Relaxed structures: ZrTiGe2Si2

Films of ZrTiGe2Si2 with (100) faces were cut to different thicknesses. Each has the bulk's composition, and bare surfaces. Indices refer to the conventional cell of the ordered crystal (C2). The in-plane lattice was held at the bulk's, and all atoms relaxed.

The (100) surface of ZrTiGe2Si2 (C2), 4.4 Å film, relaxed in PBEsol:
12
Lattice="8.5648 0 0 0 5.0794 0 0 0 15.1836" pbc="T T F"
Ge 6.163 1.597 6.167
Ge 7.933 3.742 6.415
Si 4.606 4.742 6.465
Zr 2.062 3.748 6.585
Si 2.669 1.22 6.676
Ti 0.12 1.139 7.155
Ti 4.402 2.564 8.029
Si 6.951 2.483 8.507
Zr 6.345 5.034 8.599
Si 0.324 4.04 8.719
Ge 3.651 5.039 8.768
Ge 1.881 2.105 9.016

The (100) surface of ZrTiGe2Si2 (C2), 4.4 Å film, relaxed in r2SCAN:
12
Lattice="8.6595 0 0 0 5.1015 0 0 0 15.1836" pbc="T T F"
Ge 6.383 1.554 6.167
Ge 7.994 3.727 6.401
Si 4.582 4.921 6.493
Si 2.654 1.27 6.626
Zr 2.041 3.796 6.575
Ti 0.16 1.117 7.295
Ti 4.49 2.601 7.889
Si 6.983 2.448 8.557
Zr 6.371 5.023 8.609
Si 0.252 3.899 8.691
Ge 3.665 5.093 8.783
Ge 2.053 2.164 9.016

The (100) surface of ZrTiGe2Si2 (C2), 6.6 Å film, relaxed in PBEsol:
18
Lattice="8.5648 0 0 0 5.0794 0 0 0 17.3673" pbc="T T F"
Zr 2.084 3.776 6.449
Ge 7.896 3.788 6.418
Si 2.801 1.25 6.591
Ge 5.872 1.685 6.591
Si 4.81 4.074 6.63
Ti 0.028 1.219 6.658
Ge 1.404 2.468 8.684
Ti 4.251 2.468 8.684
Si 7.321 2.468 8.684
Si 0.744 5.008 8.684
Ge 3.496 5.008 8.684
Zr 6.462 5.008 8.684
Si 4.81 0.862 10.737
Ti 0.028 3.717 10.71
Ge 5.872 3.252 10.777
Si 2.801 3.686 10.776
Ge 7.896 1.149 10.949
Zr 2.084 1.16 10.919

The (100) surface of ZrTiGe2Si2 (C2), 8.7 Å film, relaxed in PBEsol:
24
Lattice="8.5648 0 0 0 5.0794 0 0 0 19.5509" pbc="T T F"
Ge 7.953 3.812 6.433
Zr 2.088 3.748 6.513
Si 4.746 4.098 6.527
Ge 5.977 1.892 6.563
Ti 0.018 1.237 6.725
Si 2.688 1.224 6.685
Zr 6.408 5.038 8.511
Ti 4.273 2.459 8.63
Si 7.309 2.512 8.733
Si 0.738 4.916 8.737
Ge 3.516 5.014 8.677
Ge 1.391 2.413 8.765
Si 5.02 1.255 10.814
Si 3.027 3.659 10.818
Ge 5.673 3.757 10.786
Ge 7.799 1.157 10.874
Ti 8.556 3.711 10.921
Zr 2.125 1.133 11.04
Ti 4.301 4.933 12.825
Si 6.971 4.946 12.866
Si 0.464 2.073 13.024
Zr 6.37 2.422 13.038
Ge 1.695 4.278 12.988
Ge 3.671 2.358 13.118

The (100) surface of ZrTiGe2Si2 (C2), 10.9 Å film, relaxed in PBEsol:
30
Lattice="8.5648 0 0 0 5.0794 0 0 0 21.7345" pbc="T T F"
Ge 7.934 3.832 6.427
Zr 2.083 3.79 6.471
Ge 5.947 1.858 6.612
Si 4.758 4.092 6.582
Ti 0.006 1.263 6.699
Si 2.7 1.26 6.688
Zr 6.433 5.021 8.578
Ge 1.372 2.496 8.704
Ti 4.268 2.452 8.694
Si 0.744 4.974 8.708
Ge 3.534 5.007 8.694
Si 7.282 2.499 8.766
Zr 2.156 1.162 10.867
Si 5.039 1.162 10.867
Ge 7.789 1.162 10.867
Ti 0.02 3.702 10.867
Si 2.961 3.702 10.867
Ge 5.675 3.702 10.867
Si 0.744 2.431 13.027
Ge 3.534 2.398 13.041
Ge 1.372 4.908 13.031
Si 7.282 4.906 12.969
Ti 4.268 4.953 13.04
Zr 6.433 2.383 13.157
Ti 0.006 1.062 15.036
Si 2.7 1.064 15.047
Ge 5.947 0.467 15.123
Si 4.758 3.313 15.152
Zr 2.083 3.614 15.264
Ge 7.934 3.572 15.308

The (100) surface of ZrTiGe2Si2 (C2), 10.9 Å film, relaxed in r2SCAN:
30
Lattice="8.6595 0 0 0 5.1015 0 0 0 21.7345" pbc="T T F"
Zr 2.11 3.792 6.447
Ge 8.052 3.867 6.353
Ge 6.069 1.988 6.636
Si 4.788 4.11 6.562
Si 2.673 1.254 6.691
Ti 8.65 1.273 6.689
Zr 6.502 5.038 8.545
Ge 1.369 2.499 8.696
Ti 4.296 2.455 8.701
Si 0.761 4.982 8.692
Ge 3.57 5.028 8.665
Si 7.412 2.509 8.77
Zr 2.18 1.167 10.867
Si 5.111 1.167 10.867
Ge 7.846 1.167 10.867
Ti 0.014 3.718 10.867
Si 3.021 3.718 10.867
Ge 5.714 3.718 10.867
Si 0.761 2.455 13.043
Ge 1.369 4.938 13.039
Si 7.412 4.927 12.965
Ti 4.296 4.981 13.034
Ge 3.57 2.408 13.07
Zr 6.502 2.398 13.19
Si 2.673 1.081 15.043
Ti 8.65 1.062 15.046
Ge 6.069 0.347 15.098
Si 4.788 3.326 15.172
Zr 2.11 3.644 15.288
Ge 8.052 3.569 15.382
